Relaxed structures: Mn3Fe3Ge2

One point defect at a time was put into Mn3Fe3Ge2: Mn-on-Fe antisite; B interstitial. The perfect cell has 24 atoms. Its lattice was held, and the atoms relaxed.

Mn3Fe3Ge2 (P-6m2), spin-polarized, relaxed in r2SCAN:
{"group": "P-6m2", "cell": {"a": 5.332, "c": 4.265}, "sites": [["Fe", "3k", 0.349, 0.1745, 0.5], ["Ge", "1a", 0, 0, 0], ["Ge", "1d", "1/3", "2/3", 0.5], ["Mn", "3j", 0.0029, 0.5015, 0]]}

A neutral Mn-on-Fe antisite in Mn3Fe3Ge2 (P-6m2), 24-atom cell, spin-polarized, relaxed in r2SCAN:
24
Lattice="2.666 -4.6177 -4.2649 -5.332 0 -4.2649 2.666 4.6177 -4.2649" pbc="T T T"
Ge 0.004 -0.007 -12.777
Mn -1.372 -2.3 -8.54
Mn 1.308 -2.279 -8.545
Ge -0.012 0.007 -8.53
Mn 2.628 0.006 -8.515
Mn -1.331 2.307 -8.516
Fe -1.269 -3.799 -6.399
Fe -0.01 -1.619 -6.395
Ge -2.665 -1.54 -6.397
Ge 2.652 -1.541 -6.4
Fe -3.875 0.811 -6.406
Fe -1.392 0.816 -6.418
Fe 1.373 0.793 -6.394
Fe 3.93 0.797 -6.377
Fe -2.666 3.032 -6.401
Fe 2.692 2.95 -6.389
Ge -0.006 3.091 -6.395
Mn -1.36 -2.279 -4.255
Mn 1.322 -2.284 -4.256
Mn -2.693 -0.003 -4.273
Ge 0.008 0 -4.283
Mn 2.669 -0.001 -4.279
Mn 1.296 2.33 -4.265
Mn -1.231 0.711 -2.132

A neutral Mn-on-Fe antisite in Mn3Fe3Ge2 (P-6m2), 24-atom cell, spin-polarized, relaxed in PBEsol:
24
Lattice="2.5392 -4.398 -4.0834 -5.0784 0 -4.0834 2.5392 4.398 -4.0834" pbc="T T T"
Ge -2.539 -4.396 -8.165
Mn -1.213 -2.234 -8.167
Ge 0.001 -0.001 -8.167
Mn -2.539 0.056 -8.164
Mn 2.537 0.053 -8.162
Mn -1.318 2.171 -8.169
Fe -1.229 -3.646 -6.124
Mn 1.22 -3.636 -6.125
Ge -2.536 -1.468 -6.125
Fe 0.003 -1.511 -6.126
Ge 2.537 -1.468 -6.122
Fe -3.772 0.755 -6.132
Fe -1.308 0.763 -6.126
Fe 1.306 0.756 -6.118
Fe 3.763 0.751 -6.124
Fe -2.541 2.889 -6.132
Ge 0.001 2.935 -6.129
Fe 2.538 2.89 -6.118
Mn -1.211 -2.231 -4.083
Mn 1.222 -2.227 -4.077
Ge -0.001 -0.001 -4.085
Mn -2.539 0.055 -4.09
Mn -1.317 2.175 -4.088
Mn 1.317 2.172 -4.083

A neutral B interstitial in Mn3Fe3Ge2 (P-6m2), 24-atom cell, spin-polarized, relaxed in r2SCAN:
{"group": "R3", "cell": {"a": 9.235, "c": 12.795}, "sites": [["B", "3a", 0, 0, 0.2482], ["Fe", "9b", 0.0008, 0.1811, 0.1692], ["Fe", "9b", 0.0038, 0.1582, 0.5105], ["Fe", "9b", 0.1577, 0.0031, 0.8438], ["Ge", "9b", 0.0004, 0.6669, 0.8462], ["Ge", "9b", 0.0041, 0.3355, 0.3403], ["Mn", "9b", 0.0014, 0.8312, 0.6791], ["Mn", "9b", 0.0019, 0.8344, 0.0115], ["Mn", "9b", 0.167, 0.6722, 0.0145]]}

A neutral B interstitial in Mn3Fe3Ge2 (P-6m2), 24-atom cell, spin-polarized, relaxed in PBEsol:
{"group": "R3", "cell": {"a": 8.796, "c": 12.25}, "sites": [["B", "3a", 0, 0, 0.2558], ["Fe", "9b", 0.0027, 0.1788, 0.1686], ["Fe", "9b", 0.0028, 0.1615, 0.5113], ["Fe", "9b", 0.1624, 0.0022, 0.8421], ["Ge", "9b", 0.0033, 0.3336, 0.3404], ["Ge", "9b", 0.0058, 0.6708, 0.8462], ["Mn", "9b", 0.0011, 0.8401, 0.6775], ["Mn", "9b", 0.1602, 0.1591, 0.0083], ["Mn", "9b", 0.161, 0.6688, 0.0182]]}
